Relaxed structures: ZrSiC2

Films of ZrSiC2 with (11-20) faces were cut to different thicknesses. Each has the bulk's composition, and bare surfaces. Indices refer to the conventional cell of the ordered crystal (P63mc). The in-plane lattice was held at the bulk's, and all atoms relaxed.

The (11-20) surface of ZrSiC2 (P63mc), 4.9 Å film, relaxed in PBEsol (Quantum ESPRESSO):
24
Lattice="11.2247 0 0 0 5.6869 0 0 0 16.2859" pbc="T T F"
Zr 6.337 0.68 6.379
C 5.385 2.526 6.416
C 10.997 3.161 6.416
Zr 0.725 5.007 6.379
C 8.331 1.309 6.752
C 2.718 4.378 6.752
Si 3.677 2.815 6.853
Si 9.29 2.872 6.853
Si 9.146 0.244 8.143
C 11.102 0.29 8.143
C 2.979 1.602 8.143
Zr 0.836 2.339 8.143
Zr 6.448 3.348 8.143
C 8.591 4.085 8.143
Si 3.533 5.443 8.143
C 5.489 5.397 8.143
Si 3.677 2.815 9.433
Si 9.29 2.872 9.433
C 8.331 1.309 9.534
C 2.718 4.378 9.534
Zr 6.337 0.68 9.907
C 5.385 2.526 9.87
C 10.997 3.161 9.87
Zr 0.725 5.007 9.907

The (11-20) surface of ZrSiC2 (P63mc), 6.6 Å film, relaxed in PBEsol (Quantum ESPRESSO):
32
Lattice="11.2247 0 0 0 5.6869 0 0 0 17.9289" pbc="T T F"
Zr 6.345 0.721 6.36
C 5.36 2.534 6.403
C 10.973 3.153 6.403
Zr 0.733 4.966 6.36
C 8.227 1.473 6.976
Si 3.671 2.706 6.961
Si 9.284 2.981 6.961
C 2.614 4.214 6.976
C 11.086 0.321 8.033
C 5.474 5.366 8.033
C 2.976 1.492 8.14
Zr 0.837 2.3 8.101
Zr 6.449 3.386 8.101
C 8.588 4.195 8.14
Si 9.18 0.331 8.169
Si 3.568 5.356 8.169
Zr 6.449 0.543 9.828
C 8.588 1.351 9.789
Si 3.568 2.513 9.76
Si 9.18 3.174 9.76
C 2.976 4.336 9.789
Zr 0.837 5.144 9.828
C 5.474 2.523 9.896
C 11.086 3.164 9.896
Si 9.284 0.137 10.968
C 2.614 1.371 10.953
C 8.227 4.316 10.953
Si 3.671 5.55 10.968
C 10.973 0.309 11.526
C 5.36 5.377 11.526
Zr 0.733 2.123 11.569
Zr 6.345 3.564 11.569

The (11-20) surface of ZrSiC2 (P63mc), 8.2 Å film, relaxed in PBEsol (Quantum ESPRESSO):
40
Lattice="11.2247 0 0 0 5.6869 0 0 0 19.5719" pbc="T T F"
Zr 6.316 0.698 6.336
Zr 0.704 4.988 6.336
C 5.247 2.468 6.379
C 10.859 3.219 6.379
C 8.143 1.521 7.032
Si 3.602 2.658 7.036
Si 9.215 3.029 7.036
C 2.531 4.165 7.032
C 11.103 0.337 8.006
Zr 0.817 2.332 8.003
Zr 6.43 3.355 8.003
C 5.49 5.35 8.006
Si 9.206 0.386 8.218
Si 3.593 5.3 8.218
C 2.94 1.437 8.272
C 8.552 4.249 8.272
Zr 6.528 0.531 9.786
C 8.73 1.327 9.786
Si 3.647 2.487 9.786
C 5.553 2.465 9.786
Si 9.26 3.2 9.786
C 11.165 3.222 9.786
C 3.117 4.36 9.786
Zr 0.916 5.156 9.786
C 2.94 1.437 11.3
C 8.552 4.249 11.3
Si 9.206 0.386 11.354
Si 3.593 5.3 11.354
C 11.103 0.337 11.566
Zr 0.817 2.332 11.569
Zr 6.43 3.355 11.569
C 5.49 5.35 11.566
C 8.143 1.521 12.54
Si 3.602 2.658 12.536
Si 9.215 3.029 12.536
C 2.531 4.165 12.54
Zr 6.316 0.698 13.236
C 5.247 2.468 13.193
C 10.859 3.219 13.193
Zr 0.704 4.988 13.236
